Crystal record: SnGeHf4O12 (C2)

This crystal was modelled from GeSi2O6 (C2; itself made from SiO2 by substitution) by replacing 50% of the Ge by Sn in an ordered pattern, then replacing Si by Hf.

How was it computed?
We optimised the atoms and lattice with plane-wave PBEsol, keeping the symmetry. We then ran the hybrid HSE03 on the result. For comparison we relaxed it with the machine-learned potential MACE-MPA-0.

Computing times, on virtual CPUs of a shared Intel Xeon (Granite Rapids) server
Method | k-points | One run
PBEsol | 5×5×2 | 2.4 min on 2 CPUs
r2SCAN | 5×5×2 | 1.9 min on 1 CPU
HSE03 | 3×3×1 | 8.5 min on 1 CPU
MACE-MPA-0 | n/a | under 1 s on 1 CPU
One run is the wall time to compute the 18-atom cell from scratch, at fixed geometry with those k-points, plus any analysis of its bands, orbitals and charges, which differs between methods.

An atom moved by 0.8 Å as the cell relaxed, so its bonds may not be those that it was built with. The cell's proportions changed by 45% as it relaxed.

What does the calculation predict?
Property | Method and value
Band gap (eV) | PBEsol gives 3.30, HSE03 gives 4.78
Formation energy (eV/atom) | PBEsol gives −2.687, MACE-MPA-0 gives −2.896
Volume per atom (Å³) | PBEsol gives 17.71, MACE-MPA-0 gives 18.31
Bulk modulus (GPa) | MACE-MPA-0 gives 65

In PBEsol the gap is nearly direct; the valence edge is mainly O p.

What is known of its stability?
At 0 K, MACE-MPA-0 finds no imaginary vibration in a supercell of 72 atoms.

Where are the atoms?
data_SnGeHf4O12
_symmetry_space_group_name_H-M 'C2'
_symmetry_Int_Tables_number 5
_cell_length_a 9.491
_cell_length_b 6.183
_cell_length_c 11.437
_cell_angle_alpha 90
_cell_angle_beta 108.22
_cell_angle_gamma 90
loop_
_atom_site_label
_atom_site_fract_x
_atom_site_fract_y
_atom_site_fract_z
O1 0.2946 0.4957 0.2788
O2 0.2002 0.998 0.2325
O3 0.1794 0.67 0.0345
O4 0.3387 0.1508 0.4719
O5 0.0024 0.33 0.3736
O6 0.0024 0.33 0.8544
Hf1 0.1875 0.2618 0.3205
Hf2 0.1871 0.2642 0.8036
Sn1 0 0.5007 0
Ge1 0 0.4982 0.5